Tetragonal RbKCa2As2 from first principles

RbKCa2As2 was built from RbKCa2P2 (P4mm) by replacing P by As.

VASP relaxed the cell in r2SCAN, with PBE PAW potentials (K_sv, Ca_sv, As, Rb_sv), a 450 eV cutoff, Gaussian smearing of 0.02 eV. That geometry also served for G0W0@HSE06 (VASP).

Computing times, on virtual CPUs of a shared Intel Xeon server
Method | k-points | One run
r2SCAN (VASP) | 5×5×4 | not given
rSCAN (GPAW) | 5×5×4 | 3.5 min on 2 CPUs
TASK (GPAW) | 5×5×4 | 2.1 min on 2 CPUs
DD-RSH-CAM (VASP) | 3×3×2 | not given
HSE06 (VASP) | 3×3×2 | not given
G0W0@HSE06 (VASP) | 2×2×2 | not given
evGW0@PBEsol (VASP) | 2×2×2 | not given
One run is the wall time to compute the 6-atom cell from scratch, at fixed geometry with those k-points, plus any analysis of its bands, orbitals and charges, which differs between methods. One run of DD-RSH-CAM (VASP) leaves out the run for its permittivity. Semilocal runs correct the energies, forces and stresses of HSE06 (VASP) for a coarse k-mesh, and a single run's time leaves them out.

The G0W0@HSE06 gap is rough, as its basis and k-mesh aren't fully converged. A mobility here is the drift mobility that phonons alone allow, with no impurities, defects or alloy disorder; a Hall mobility can be 0.6 to 2 times that. It is from the Boltzmann equation at the r2SCAN geometry, with bands fitted to a separate HSE06 run and spin–orbit coupling added. The phonons and couplings are PBEsol's, as the program for them takes no meta-GGA. The phonons are adjusted to match the speeds of sound and zone-centre vibrations of r2SCAN (VASP), and PBEsol's permittivity is lowered by a rule tuned to measured ones. In tests with r2SCAN the mobility was 0.7 to 1.2 times the highest measured one for the purest crystals (Si, Ge, GaAs and InP). Across 33 crystals this ratio was typically 1.3, as it was with PBEsol, and between 0.8 and 5 in four cases out of five. A change of under about 10% can be numerical.

data_RbKCa2As2
_symmetry_space_group_name_H-M 'P4mm'
_symmetry_Int_Tables_number 99
_cell_length_a 5.134
_cell_length_b 5.134
_cell_length_c 7.813
_cell_angle_alpha 90
_cell_angle_beta 90
_cell_angle_gamma 90
loop_
_atom_site_label
_atom_site_fract_x
_atom_site_fract_y
_atom_site_fract_z
As1 0 0 0.4361
As2 0.5 0.5 0.8132
K1 0.5 0.5 0.2482
Ca1 0 0.5 0.6233
Rb1 0 0 0.9975

At 0 K, r2SCAN finds no imaginary vibration at the zone centre, though the machine-learned potential PET-OMat-S finds a vibration that is very soft or unstable.

Method | Band gap (eV) | Formation energy (eV/atom) | Volume per atom (Å³) | Electron mobility at 300 K (mean over directions), in cm²/(V s)
r2SCAN | 1.80 | −1.039 | 34.32 | 108.7
G0W0@HSE06 | 2.47 | n/a | n/a | n/a

In r2SCAN the gap is indirect; the valence edge is mainly As p. The self-consistent evGW0@PBEsol in the program VASP gives a band gap of 2.22 eV. TASK in the program GPAW disagrees on the band gap, giving 3.24 eV. All-electron LDA in the program FLEUR disagrees on the band gap, giving 1.10 eV.